Relaxed structures: PtSSe

One point defect at a time was put into a sheet of PtSSe: Pt-on-S antisite; Se vacancy; S-on-Se antisite. The perfect cell has 36 atoms. Its lattice was held, and the atoms relaxed.

A neutral Pt-on-S antisite in a sheet of PtSSe, 36-atom cell, relaxed in PBEsol (GPAW):
36
Lattice="0 12.5209 0 -10.8434 -6.2604 0 0 0 15.4893" pbc="T T F"
Se -10.828 -6.252 6.499
Se -9.036 -3.148 6.499
Se -5.411 -3.124 6.455
Se -10.841 -0.001 6.475
Se -7.231 -0.001 6.475
Se -3.612 -0.001 6.475
Se -9.036 3.118 6.455
Se -5.422 3.133 6.475
Se -1.817 3.136 6.455
Se -7.244 6.269 6.499
Se -3.617 6.259 6.475
Se -1.807 9.393 6.475
Pt -7.214 -4.165 7.805
Pt -9.036 -1.045 7.807
Pt -5.423 -1.048 7.801
Pt -1.806 -1.043 7.807
Pt -10.84 2.09 7.801
Pt -7.232 2.09 7.801
Pt -3.61 2.088 7.801
Pt -0.015 2.095 7.805
Pt -9.036 5.2 7.805
Pt -5.423 5.218 7.807
Pt -1.806 5.212 7.801
Pt -3.619 8.349 7.801
S -10.839 -2.09 9.007
S -7.234 -2.09 9.007
S -3.619 -2.089 8.998
S -9.036 1.048 8.998
S -5.422 1.043 8.998
S -1.802 1.041 9.007
S -7.23 4.18 9.007
S -3.61 4.171 8.998
S -5.427 7.301 9.007
S -1.807 7.304 8.998
S 0.001 10.44 9.007
Pt -9.036 -5.217 9.232
